Relaxed structures: Ti2FeRh5B2

One point defect at a time was put into Ti2FeRh5B2: Fe-on-Ti antisite; B-on-Fe antisite. The perfect cell has 40 atoms. Its lattice was held, and the atoms relaxed.

A neutral Fe-on-Ti antisite in Ti2FeRh5B2 (P4/mbm), 40-atom cell, spin-polarized, relaxed in r2SCAN:
{"group": "Amm2", "cell": {"a": 6.059, "b": 12.867, "c": 12.867}, "sites": [["B", "2a", 0, 0, 0.1252], ["B", "2a", 0, 0, 0.8706], ["B", "2b", 0.5, 0, 0.1249], ["B", "2b", 0.5, 0, 0.8749], ["B", "4d", 0, 0.1258, 0.4995], ["B", "4e", 0.5, 0.1239, 0.4999], ["Fe", "2a", 0, 0, 0.6793], ["Fe", "4d", 0, 0.2497, 0.7497], ["Fe", "4e", 0.5, 0.25, 0.7495], ["Rh", "4c", 0.2457, 0, 0.5004], ["Rh", "4c", 0.249, 0, 0.0001], ["Rh", "8f", 0.2501, 0.1784, 0.3931], ["Rh", "8f", 0.2501, 0.1794, 0.6061], ["Rh", "8f", 0.2502, 0.1065, 0.1789], ["Rh", "8f", 0.2511, 0.1074, 0.8223], ["Ti", "2a", 0, 0, 0.3243], ["Ti", "2b", 0.5, 0, 0.3273], ["Ti", "2b", 0.5, 0, 0.675], ["Ti", "4d", 0, 0.1754, 0.9997], ["Ti", "4e", 0.5, 0.1764, 0.9996]]}

A neutral Fe-on-Ti antisite in Ti2FeRh5B2 (P4/mbm), 40-atom cell, spin-polarized, relaxed in PBEsol:
{"group": "Amm2", "cell": {"a": 6.149, "b": 12.645, "c": 12.645}, "sites": [["B", "2a", 0, 0, 0.1246], ["B", "2a", 0, 0, 0.8665], ["B", "2b", 0.5, 0, 0.1236], ["B", "2b", 0.5, 0, 0.8753], ["B", "4d", 0, 0.1281, 0.5012], ["B", "4e", 0.5, 0.1213, 0.5], ["Fe", "2a", 0, 0, 0.6811], ["Fe", "4d", 0, 0.2487, 0.75], ["Fe", "4e", 0.5, 0.2482, 0.2499], ["Rh", "4c", 0.2374, 0, 0.5012], ["Rh", "4c", 0.2464, 0, 0.9995], ["Rh", "8f", 0.2493, 0.1066, 0.1801], ["Rh", "8f", 0.2505, 0.179, 0.3929], ["Rh", "8f", 0.2524, 0.1808, 0.6071], ["Rh", "8f", 0.2545, 0.1081, 0.8205], ["Ti", "2a", 0, 0, 0.3237], ["Ti", "2b", 0.5, 0, 0.3287], ["Ti", "2b", 0.5, 0, 0.6734], ["Ti", "4d", 0, 0.1748, 0.9989], ["Ti", "4e", 0.5, 0.1759, 0.9997]]}

A neutral B-on-Fe antisite in Ti2FeRh5B2 (P4/mbm), 40-atom cell, spin-polarized, relaxed in r2SCAN:
{"group": "P4/m", "cell": {"a": 9.098, "c": 6.059}, "sites": [["B", "1a", 0, 0, 0], ["B", "4j", 0.1249, 0.3782, 0], ["B", "4k", 0.1173, 0.3588, 0.5], ["Fe", "1b", 0, 0, 0.5], ["Fe", "1c", 0.5, 0.5, 0], ["Fe", "1d", 0.5, 0.5, 0.5], ["Rh", "4i", 0, 0.5, 0.2578], ["Rh", "8l", 0.066, 0.2072, 0.23], ["Rh", "8l", 0.2839, 0.4224, 0.2557], ["Ti", "4j", 0.18, 0.6686, 0], ["Ti", "4k", 0.1679, 0.6878, 0.5]]}

A neutral B-on-Fe antisite in Ti2FeRh5B2 (P4/mbm), 40-atom cell, spin-polarized, relaxed in PBEsol:
{"group": "P4/m", "cell": {"a": 8.941, "c": 6.149}, "sites": [["B", "1a", 0, 0, 0], ["B", "4j", 0.1268, 0.381, 0], ["B", "4k", 0.1163, 0.3571, 0.5], ["Fe", "1b", 0, 0, 0.5], ["Fe", "1c", 0.5, 0.5, 0], ["Fe", "1d", 0.5, 0.5, 0.5], ["Rh", "4i", 0, 0.5, 0.2589], ["Rh", "8l", 0.0665, 0.2063, 0.2265], ["Rh", "8l", 0.2856, 0.4222, 0.2592], ["Ti", "4j", 0.182, 0.6658, 0], ["Ti", "4k", 0.165, 0.691, 0.5]]}
